Relaxed structures: WAs2O7

In WAs2O7, every W atom was replaced by Sn or Te. Each began in the structure of WAs2O7, and the atoms and the lattice relaxed within its symmetry.

SnAs2O7 (P21/c), relaxed in LDA (VASP):
{"group": "P2_1/c", "cell": {"a": 6.279, "b": 9.002, "c": 9.108, "beta": 96.79}, "sites": [["As", "4e", 0.0839, 0.6444, 0.9595], ["As", "4e", 0.3863, 0.7054, 0.7318], ["O", "4e", 0.0017, 0.1088, 0.7293], ["O", "4e", 0.009, 0.1715, 0.0421], ["O", "4e", 0.1596, 0.0651, 0.468], ["O", "4e", 0.1959, 0.659, 0.1611], ["O", "4e", 0.3585, 0.6959, 0.9192], ["O", "4e", 0.3612, 0.5343, 0.6553], ["O", "4e", 0.3665, 0.2423, 0.2918], ["Sn", "4e", 0.1312, 0.094, 0.2343]]}
